Relaxed structures: In2PbF4

Sheets with different numbers of (001) layers were taken from layered In2PbF4, stacked as in the bulk. Indices refer to the conventional cell of the ordered crystal (I4/mmm). Each sheet stands free in vacuum, and its atoms and in-plane lattice relaxed.

In2PbF4 (I4/mmm), relaxed in r2SCAN+rVV10 (our DFT code):
{"group": "I4/mmm", "cell": {"a": 4.053, "c": 15.69}, "sites": [["F", "8g", 0, 0.5, 0.0967], ["In", "4e", 0, 0, 0.316], ["Pb", "2a", 0, 0, 0]]}

In2PbF4 (I4/mmm), relaxed in vdW-DF3-opt1 (Quantum ESPRESSO):
{"group": "I4/mmm", "cell": {"a": 4.088, "c": 15.697}, "sites": [["F", "8g", 0, 0.5, 0.096], ["In", "4e", 0, 0, 0.3172], ["Pb", "2a", 0, 0, 0]]}

In2PbF4 (I4/mmm), relaxed in LDA (CP2K):
{"group": "I4/mmm", "cell": {"a": 4.009, "c": 15.339}, "sites": [["F", "8g", 0, 0.5, 0.0968], ["In", "4e", 0, 0, 0.3144], ["Pb", "2a", 0, 0, 0]]}

A sheet of In2PbF4 (I4/mmm), 1 layer, relaxed in r2SCAN+rVV10 (our DFT code):
7
Lattice="4.0343 0 0 0 4.0343 0 0 0 18.7773" pbc="T T F"
In 2.017 2.017 6.465
F 2.017 0 7.858
F 0 2.017 7.858
Pb 0 0 9.389
F 2.017 0 10.919
F 0 2.017 10.919
In 2.017 2.017 12.313

A sheet of In2PbF4 (I4/mmm), 1 layer, relaxed in rVV10 (our DFT code):
7
Lattice="4.1361 0 0 0 4.1361 0 0 0 18.7773" pbc="T T F"
In 2.068 2.068 6.462
F 2.068 0 7.856
F 0 2.068 7.856
Pb 0 0 9.389
F 2.068 0 10.921
F 0 2.068 10.921
In 2.068 2.068 12.315

A sheet of In2PbF4 (I4/mmm), 1 layer, relaxed in vdW-DF3-opt1 (Quantum ESPRESSO):
7
Lattice="4.0729 0 0 0 4.0729 0 0 0 18.7773" pbc="T T F"
In 2.036 2.036 6.49
F 2.036 0 7.872
F 0 2.036 7.872
Pb 0 0 9.389
F 2.036 0 10.905
F 0 2.036 10.905
In 2.036 2.036 12.288

A sheet of In2PbF4 (I4/mmm), 1 layer, relaxed in LDA (CP2K):
7
Lattice="3.9993 0 0 0 3.9993 0 0 0 18.7773" pbc="T T F"
In 2 2 6.521
F 2 0 7.895
F 0 2 7.895
Pb 0 0 9.389
F 2 0 10.883
F 0 2 10.883
In 2 2 12.256

A sheet of In2PbF4 (I4/mmm), 2 layers, relaxed in r2SCAN+rVV10 (our DFT code):
14
Lattice="4.0432 0 0 0 4.0432 0 0 0 26.7791" pbc="T T F"
In 2.022 2.022 6.535
F 2.022 0 7.924
F 0 2.022 7.924
Pb 0 0 9.449
F 2.022 0 10.973
F 0 2.022 10.973
In 2.022 2.022 12.347
In 0 0 14.432
F 2.022 0 15.806
F 0 2.022 15.806
Pb 2.022 2.022 17.33
F 2.022 0 18.855
F 0 2.022 18.855
In 0 0 20.244

A sheet of In2PbF4 (I4/mmm), 2 layers, relaxed in rVV10 (our DFT code):
14
Lattice="4.1489 0 0 0 4.1489 0 0 0 26.7791" pbc="T T F"
In 2.074 2.074 6.474
F 2.074 0 7.862
F 0 2.074 7.862
Pb 0 0 9.386
F 2.074 0 10.909
F 0 2.074 10.909
In 2.074 2.074 12.284
In 0 0 14.495
F 2.074 0 15.87
F 0 2.074 15.87
Pb 2.074 2.074 17.393
F 2.074 0 18.917
F 0 2.074 18.917
In 0 0 20.305

A sheet of In2PbF4 (I4/mmm), 2 layers, relaxed in vdW-DF3-opt1 (Quantum ESPRESSO):
14
Lattice="4.0798 0 0 0 4.0798 0 0 0 26.7791" pbc="T T F"
In 2.04 2.04 6.557
F 2.04 0 7.935
F 0 2.04 7.935
Pb 0 0 9.448
F 2.04 0 10.959
F 0 2.04 10.959
In 2.04 2.04 12.327
In 0 0 14.452
F 2.04 0 15.82
F 0 2.04 15.82
Pb 2.04 2.04 17.332
F 2.04 0 18.844
F 0 2.04 18.844
In 0 0 20.223

A sheet of In2PbF4 (I4/mmm), 2 layers, relaxed in LDA (CP2K):
14
Lattice="4.0035 0 0 0 4.0035 0 0 0 26.7791" pbc="T T F"
In 2.002 2.002 6.673
F 2.002 0 8.044
F 0 2.002 8.044
Pb 0 0 9.534
F 2.002 0 11.022
F 0 2.002 11.022
In 2.002 2.002 12.387
In 0 0 14.392
F 2.002 0 15.757
F 0 2.002 15.757
Pb 2.002 2.002 17.246
F 2.002 0 18.735
F 0 2.002 18.735
In 0 0 20.107

A sheet of In2PbF4 (I4/mmm), 3 layers, relaxed in r2SCAN+rVV10 (our DFT code):
21
Lattice="4.0469 0 0 0 4.0469 0 0 0 34.7808" pbc="T T F"
In 2.023 2.023 6.609
F 2.023 0 7.997
F 0 2.023 7.997
Pb 0 0 9.521
F 2.023 0 11.043
F 0 2.023 11.043
In 2.023 2.023 12.416
In 0 0 14.498
F 2.023 0 15.87
F 0 2.023 15.87
Pb 2.023 2.023 17.39
F 2.023 0 18.911
F 0 2.023 18.911
In 0 0 20.283
In 2.023 2.023 22.365
F 2.023 0 23.738
F 0 2.023 23.738
Pb 0 0 25.26
F 2.023 0 26.784
F 0 2.023 26.784
In 2.023 2.023 28.172

A sheet of In2PbF4 (I4/mmm), 3 layers, relaxed in rVV10 (our DFT code):
21
Lattice="4.1572 0 0 0 4.1572 0 0 0 34.7808" pbc="T T F"
In 2.079 2.079 6.539
F 2.079 0 7.922
F 0 2.079 7.922
Pb 0 0 9.443
F 2.079 0 10.959
F 0 2.079 10.959
In 2.079 2.079 12.33
In 0 0 14.508
F 2.079 0 15.876
F 0 2.079 15.876
Pb 2.079 2.079 17.39
F 2.079 0 18.905
F 0 2.079 18.905
In 0 0 20.273
In 2.079 2.079 22.451
F 2.079 0 23.822
F 0 2.079 23.822
Pb 0 0 25.338
F 2.079 0 26.859
F 0 2.079 26.859
In 2.079 2.079 28.241

A sheet of In2PbF4 (I4/mmm), 3 layers, relaxed in vdW-DF3-opt1 (Quantum ESPRESSO):
21
Lattice="4.0816 0 0 0 4.0816 0 0 0 34.7808" pbc="T T F"
In 2.041 2.041 6.622
F 2.041 0 8.001
F 0 2.041 8.001
Pb 0 0 9.512
F 2.041 0 11.023
F 0 2.041 11.023
In 2.041 2.041 12.39
In 0 0 14.514
F 2.041 0 15.881
F 0 2.041 15.881
Pb 2.041 2.041 17.39
F 2.041 0 18.9
F 0 2.041 18.9
In 0 0 20.267
In 2.041 2.041 22.391
F 2.041 0 23.758
F 0 2.041 23.758
Pb 0 0 25.268
F 2.041 0 26.78
F 0 2.041 26.78
In 2.041 2.041 28.159

A sheet of In2PbF4 (I4/mmm), 3 layers, relaxed in LDA (CP2K):
21
Lattice="3.9976 0 0 0 3.9976 0 0 0 34.7808" pbc="T T F"
In 1.999 1.999 6.753
F 1.999 0 8.129
F 0 1.999 8.129
Pb 0 0 9.621
F 1.999 0 11.114
F 0 1.999 11.114
In 1.999 1.999 12.484
In 0 0 14.526
F 1.999 0 15.895
F 0 1.999 15.895
Pb 1.999 1.999 17.39
F 1.999 0 18.886
F 0 1.999 18.886
In 0 0 20.255
In 1.999 1.999 22.297
F 1.999 0 23.666
F 0 1.999 23.666
Pb 0 0 25.159
F 1.999 0 26.652
F 0 1.999 26.652
In 1.999 1.999 28.027

A sheet of In2PbF4 (I4/mmm), 4 layers, relaxed in r2SCAN+rVV10 (our DFT code):
28
Lattice="4.0421 0 0 0 4.0421 0 0 0 42.7825" pbc="T T F"
In 2.021 2.021 6.592
F 2.021 0 7.982
F 0 2.021 7.982
Pb 0 0 9.509
F 2.021 0 11.034
F 0 2.021 11.034
In 2.021 2.021 12.411
In 0 0 14.525
F 2.021 0 15.901
F 0 2.021 15.901
Pb 2.021 2.021 17.427
F 2.021 0 18.952
F 0 2.021 18.952
In 0 0 20.329
In 2.021 2.021 22.453
F 2.021 0 23.831
F 0 2.021 23.831
Pb 0 0 25.356
F 2.021 0 26.882
F 0 2.021 26.882
In 2.021 2.021 28.258
In 0 0 30.371
F 2.021 0 31.748
F 0 2.021 31.748
Pb 2.021 2.021 33.273
F 2.021 0 34.801
F 0 2.021 34.801
In 0 0 36.191

A sheet of In2PbF4 (I4/mmm), 4 layers, relaxed in rVV10 (our DFT code):
28
Lattice="4.1591 0 0 0 4.1591 0 0 0 42.7825" pbc="T T F"
In 2.08 2.08 6.567
F 2.08 0 7.948
F 0 2.08 7.948
Pb 0 0 9.471
F 2.08 0 10.988
F 0 2.08 10.988
In 2.08 2.08 12.36
In 0 0 14.543
F 2.08 0 15.908
F 0 2.08 15.908
Pb 2.08 2.08 17.427
F 2.08 0 18.939
F 0 2.08 18.939
In 0 0 20.31
In 2.08 2.08 22.473
F 2.08 0 23.843
F 0 2.08 23.843
Pb 0 0 25.356
F 2.08 0 26.875
F 0 2.08 26.875
In 2.08 2.08 28.24
In 0 0 30.423
F 2.08 0 31.795
F 0 2.08 31.795
Pb 2.08 2.08 33.312
F 2.08 0 34.834
F 0 2.08 34.834
In 0 0 36.216

A sheet of In2PbF4 (I4/mmm), 4 layers, relaxed in vdW-DF3-opt1 (Quantum ESPRESSO):
28
Lattice="4.0794 0 0 0 4.0794 0 0 0 42.7825" pbc="T T F"
In 2.04 2.04 6.627
F 2.04 0 8.007
F 0 2.04 8.007
Pb 0 0 9.52
F 2.04 0 11.033
F 0 2.04 11.033
In 2.04 2.04 12.402
In 0 0 14.551
F 2.04 0 15.92
F 0 2.04 15.92
Pb 2.04 2.04 17.433
F 2.04 0 18.945
F 0 2.04 18.945
In 0 0 20.315
In 2.04 2.04 22.468
F 2.04 0 23.837
F 0 2.04 23.837
Pb 0 0 25.35
F 2.04 0 26.862
F 0 2.04 26.862
In 2.04 2.04 28.231
In 0 0 30.38
F 2.04 0 31.75
F 0 2.04 31.75
Pb 2.04 2.04 33.262
F 2.04 0 34.776
F 0 2.04 34.776
In 0 0 36.155

A sheet of In2PbF4 (I4/mmm), 4 layers, relaxed in LDA (CP2K):
28
Lattice="4.0071 0 0 0 4.0071 0 0 0 42.7825" pbc="T T F"
In 2.004 2.004 7.001
F 2.004 0 8.372
F 0 2.004 8.372
Pb 0 0 9.858
F 2.004 0 11.343
F 0 2.004 11.343
In 2.004 2.004 12.706
In 0 0 14.7
F 2.004 0 16.064
F 0 2.004 16.064
Pb 2.004 2.004 17.552
F 2.004 0 19.041
F 0 2.004 19.041
In 0 0 20.403
In 2.004 2.004 22.379
F 2.004 0 23.742
F 0 2.004 23.742
Pb 0 0 25.231
F 2.004 0 26.718
F 0 2.004 26.718
In 2.004 2.004 28.083
In 0 0 30.076
F 2.004 0 31.44
F 0 2.004 31.44
Pb 2.004 2.004 32.925
F 2.004 0 34.41
F 0 2.004 34.41
In 0 0 35.782
